Relaxed structures: InGaSe2

One point defect at a time was put into InGaSe2: In-on-Ga antisite; Se vacancy (next to 3 Ga); Se vacancy (next to 3 In). The perfect cell has 32 atoms. Its lattice was held, and the atoms relaxed.

A neutral In-on-Ga antisite in InGaSe2 (P-6m2), 32-atom cell, relaxed in PBE+D3(BJ) (VASP):
{"group": "P3m1", "cell": {"a": 7.801, "c": 16.299}, "sites": [["Ga", "1a", 0, 0, 0.0846], ["Ga", "3d", 0.002, 0.501, 0.075], ["Ga", "3d", 0.0044, 0.5022, 0.9242], ["In", "1a", 0, 0, 0.9261], ["In", "1b", "1/3", "2/3", 0.4145], ["In", "1b", "1/3", "2/3", 0.5853], ["In", "3d", 0.3328, 0.1664, 0.585], ["In", "3d", 0.333, 0.1665, 0.4145], ["Se", "1a", 0, 0, 0.3308], ["Se", "1a", 0, 0, 0.6689], ["Se", "1c", "2/3", "1/3", 0.1422], ["Se", "1c", "2/3", "1/3", 0.8581], ["Se", "3d", 0.1693, 0.3385, 0.1474], ["Se", "3d", 0.1739, 0.3479, 0.851], ["Se", "3d", 0.5002, 0.0003, 0.3312], ["Se", "3d", 0.5004, 0.0007, 0.6683]]}

A neutral Se vacancy (next to 3 Ga) in InGaSe2 (P-6m2), 32-atom cell, relaxed in PBE+D3(BJ) (VASP):
31
Lattice="7.8009 0 0 -3.9005 6.7558 0 0 0 16.2993" pbc="T T T"
Ga -0.005 2.224 1.138
Ga -1.989 5.659 1.138
Ga 1.905 5.617 1.185
Ga 3.861 2.242 1.342
Se 5.85 1.101 2.331
Se -0.059 4.483 2.259
Se 3.867 4.535 2.331
Se 1.932 1.129 2.384
Se -0.028 2.266 5.437
Se 3.901 2.265 5.444
Se -1.963 5.618 5.437
Se 1.931 5.631 5.419
In 3.885 0.003 6.786
In 7.784 0.003 6.78
In 1.934 3.383 6.786
In 5.838 3.384 6.839
In 3.881 0.004 9.57
In 7.785 0.004 9.567
In 1.933 3.379 9.57
In 5.842 3.386 9.64
Se 1.933 5.633 10.926
Se 0.01 2.239 10.964
Se 3.864 2.244 10.953
Se -1.967 5.664 10.964
Se 5.817 1.091 13.922
Se 3.842 4.511 13.922
Se -0.108 4.455 14.02
Ga 0.222 1.951 14.947
Ga -2.111 5.992 14.947
Ga 1.829 5.572 15.038
Ga 4.24 2.461 15.211

A neutral Se vacancy (next to 3 In) in InGaSe2 (P-6m2), 32-atom cell, relaxed in PBE+D3(BJ) (VASP):
{"group": "P3m1", "cell": {"a": 7.801, "c": 16.299}, "sites": [["Ga", "1a", 0, 0, 0.0741], ["Ga", "1a", 0, 0, 0.9237], ["Ga", "3d", 0.0012, 0.5006, 0.922], ["Ga", "3d", 0.0015, 0.5008, 0.0726], ["In", "1b", "1/3", "2/3", 0.4173], ["In", "1b", "1/3", "2/3", 0.5877], ["In", "3d", 0.2936, 0.1468, 0.5911], ["In", "3d", 0.3261, 0.1631, 0.4175], ["Se", "1a", 0, 0, 0.3281], ["Se", "1c", "2/3", "1/3", 0.1403], ["Se", "1c", "2/3", "1/3", 0.8547], ["Se", "3d", 0.1655, 0.331, 0.853], ["Se", "3d", 0.1671, 0.3341, 0.1422], ["Se", "3d", 0.5009, 0.0018, 0.3352], ["Se", "3d", 0.5019, 0.0037, 0.6683]]}
